Relaxed structures: HfZrCN

One point defect at a time was put into HfZrCN: Zr-on-Hf antisite; N interstitial; Hf interstitial. The perfect cell has 28 atoms. Its lattice was held, and the atoms relaxed.

A neutral N interstitial in HfZrCN (R3m), 28-atom cell, relaxed in PBE (VASP):
{"group": "R3", "cell": {"a": 8.648, "c": 16.044}, "sites": [["C", "3a", 0, 0, 0.1154], ["C", "9b", 0.0455, 0.2345, 0.7799], ["C", "9b", 0.1443, 0.7142, 0.1114], ["Hf", "3a", 0, 0, 0.8636], ["Hf", "9b", 0.0499, 0.2373, 0.5259], ["Hf", "9b", 0.1386, 0.7135, 0.8601], ["N", "3a", 0, 0, 0.0274], ["N", "3a", 0, 0, 0.6084], ["N", "9b", 0.0482, 0.2374, 0.2746], ["N", "9b", 0.1273, 0.7173, 0.6037], ["Zr", "3a", 0, 0, 0.3606], ["Zr", "9b", 0.0506, 0.2557, 0.0278], ["Zr", "9b", 0.1419, 0.7106, 0.3612]]}

A neutral Hf interstitial in HfZrCN (R3m), 28-atom cell, relaxed in PBE (VASP):
29
Lattice="4.9031 -0.9436 -5.3481 1.6344 -4.718 5.3481 -3.2688 -3.7744 -5.3481" pbc="T T T"
N 1.655 -4.661 -6.608
Hf 3.277 -9.362 -5.317
Hf 1.631 -6.554 -5.307
Hf 0.055 -3.689 -5.301
Hf 3.231 -3.676 -5.292
C 1.71 -8.491 -4.1
C 3.176 -5.628 -4.099
C 4.917 -2.783 -4.051
C -1.614 -2.68 -4.091
C -0.037 -5.574 -4.048
C 1.636 -2.766 -4.007
Zr -1.632 -6.568 -3.081
Zr 3.268 -7.477 -2.658
Zr 1.562 -4.684 -2.706
Zr 3.333 -1.867 -2.706
Zr 0.012 -1.736 -2.708
Zr 0.44 -7.742 -2.584
Zr 4.455 -4.893 -2.585
Hf -1.625 -4.147 -2.6
N -0.036 -3.653 -1.311
N 3.216 -3.745 -1.29
N 1.697 -0.899 -1.291
N 1.639 -6.532 -1.236
N 4.91 -6.549 -1.239
N -1.635 -6.528 -1.053
Hf 1.623 -2.765 -0.338
Hf -0.012 -5.595 0.039
Hf 3.262 -5.648 0.052
C 1.65 -4.651 1.274
